Relaxed structures: GaAs

Shear strain was applied to GaAs between [0001] and [11-20]. The strain is the decrease of the right angle between them, in hundredths of a radian. Only the atoms relaxed in the strained cells.

GaAs (P63mc), relaxed in MS-B86bl (VASP):
{"group": "P6_3mc", "cell": {"a": 4.034, "c": 6.633}, "sites": [["As", "2b", "1/3", "2/3", 0.3748], ["Ga", "2b", "1/3", "2/3", 0.9991]]}

GaAs (P63mc), +2.25% shear strain between [0001] and [11-20], relaxed in HSE06 (our DFT code):
{"group": "Cc", "cell": {"a": 4.007, "b": 6.94, "c": 6.599, "beta": 91.29}, "sites": [["As", "4a", 0.0014, 0.3334, 0.626], ["Ga", "4a", 0.4986, 0.1667, 0.5001]]}

GaAs (P63mc), +2.25% shear strain between [0001] and [11-20], relaxed in PBEsol (our DFT code):
{"group": "Cc", "cell": {"a": 3.989, "b": 6.908, "c": 6.573, "beta": 91.29}, "sites": [["As", "4a", 0.0015, 0.3334, 0.6261], ["Ga", "4a", 0.4985, 0.1667, 0.5]]}

GaAs (P63mc), +2.25% shear strain between [0001] and [11-20], relaxed in r2SCAN (our DFT code):
{"group": "Cc", "cell": {"a": 3.994, "b": 6.918, "c": 6.586, "beta": 91.29}, "sites": [["As", "4a", 0.0014, 0.3334, 0.6261], ["Ga", "4a", 0.4986, 0.1667, 0.5]]}

GaAs (P63mc), +2.25% shear strain between [0001] and [11-20], relaxed in LDA (GPAW):
{"group": "Cc", "cell": {"a": 3.969, "b": 6.875, "c": 6.542, "beta": 91.29}, "sites": [["As", "4a", 0.0015, 0.3335, 0.6261], ["Ga", "4a", 0.4985, 0.1667, 0.5]]}

GaAs (P63mc), +2.25% shear strain between [0001] and [11-20], relaxed in MS-B86bl (VASP):
{"group": "Cc", "cell": {"a": 4.034, "b": 6.987, "c": 6.631, "beta": 91.29}, "sites": [["As", "4a", 0.0012, 0.3336, 0.6255], ["Ga", "4a", 0.4988, 0.1669, 0.5006]]}

GaAs (P63mc), +2.25% shear strain between [0001] and [11-20], relaxed in HISS (our DFT code):
{"group": "Cc", "cell": {"a": 3.976, "b": 6.887, "c": 6.556, "beta": 91.29}, "sites": [["As", "4a", 0.0014, 0.3334, 0.6261], ["Ga", "4a", 0.4986, 0.1667, 0.5]]}

GaAs (P63mc), +4.5% shear strain between [0001] and [11-20], relaxed in HSE06 (our DFT code):
{"group": "Cc", "cell": {"a": 4.008, "b": 6.94, "c": 6.601, "beta": 92.58}, "sites": [["As", "4a", 0.0028, 0.3337, 0.626], ["Ga", "4a", 0.4972, 0.1669, 0.5001]]}

GaAs (P63mc), +4.5% shear strain between [0001] and [11-20], relaxed in PBEsol (our DFT code):
{"group": "Cc", "cell": {"a": 3.989, "b": 6.908, "c": 6.574, "beta": 92.58}, "sites": [["As", "4a", 0.003, 0.3338, 0.6261], ["Ga", "4a", 0.497, 0.167, 0.5]]}

GaAs (P63mc), +4.5% shear strain between [0001] and [11-20], relaxed in r2SCAN (our DFT code):
{"group": "Cc", "cell": {"a": 3.995, "b": 6.918, "c": 6.587, "beta": 92.58}, "sites": [["As", "4a", 0.0028, 0.3338, 0.6262], ["Ga", "4a", 0.4972, 0.1669, 0.4999]]}

GaAs (P63mc), +4.5% shear strain between [0001] and [11-20], relaxed in LDA (GPAW):
{"group": "Cc", "cell": {"a": 3.97, "b": 6.875, "c": 6.543, "beta": 92.58}, "sites": [["As", "4a", 0.0031, 0.3338, 0.6262], ["Ga", "4a", 0.4969, 0.167, 0.4999]]}

GaAs (P63mc), +4.5% shear strain between [0001] and [11-20], relaxed in HISS (our DFT code):
{"group": "Cc", "cell": {"a": 3.977, "b": 6.887, "c": 6.557, "beta": 92.58}, "sites": [["As", "4a", 0.0028, 0.3337, 0.6261], ["Ga", "4a", 0.4972, 0.1669, 0.5]]}

GaAs (P63mc), +6.75% shear strain between [0001] and [11-20], relaxed in HSE06 (our DFT code):
{"group": "Cc", "cell": {"a": 4.009, "b": 6.94, "c": 6.603, "beta": 93.87}, "sites": [["As", "4a", 0.0042, 0.3342, 0.6261], ["Ga", "4a", 0.4958, 0.1672, 0.5]]}

GaAs (P63mc), +6.75% shear strain between [0001] and [11-20], relaxed in PBEsol (our DFT code):
{"group": "Cc", "cell": {"a": 3.991, "b": 6.908, "c": 6.576, "beta": 93.87}, "sites": [["As", "4a", 0.0045, 0.3344, 0.6262], ["Ga", "4a", 0.4955, 0.1673, 0.4999]]}

GaAs (P63mc), +6.75% shear strain between [0001] and [11-20], relaxed in r2SCAN (our DFT code):
{"group": "Cc", "cell": {"a": 3.996, "b": 6.918, "c": 6.59, "beta": 93.87}, "sites": [["As", "4a", 0.0042, 0.3343, 0.6263], ["Ga", "4a", 0.4958, 0.1673, 0.4998]]}

GaAs (P63mc), +6.75% shear strain between [0001] and [11-20], relaxed in LDA (GPAW):
{"group": "Cc", "cell": {"a": 3.971, "b": 6.875, "c": 6.545, "beta": 93.87}, "sites": [["As", "4a", 0.0046, 0.3344, 0.6263], ["Ga", "4a", 0.4954, 0.1674, 0.4998]]}

GaAs (P63mc), +6.75% shear strain between [0001] and [11-20], relaxed in MS-B86bl (VASP):
{"group": "Cc", "cell": {"a": 4.037, "b": 6.987, "c": 6.635, "beta": 93.87}, "sites": [["As", "4a", 0.0054, 0.3354, 0.6263], ["Ga", "4a", 0.4946, 0.1684, 0.4998]]}

GaAs (P63mc), +6.75% shear strain between [0001] and [11-20], relaxed in HISS (our DFT code):
{"group": "Cc", "cell": {"a": 3.978, "b": 6.887, "c": 6.559, "beta": 93.87}, "sites": [["As", "4a", 0.0042, 0.3342, 0.6262], ["Ga", "4a", 0.4958, 0.1672, 0.4999]]}
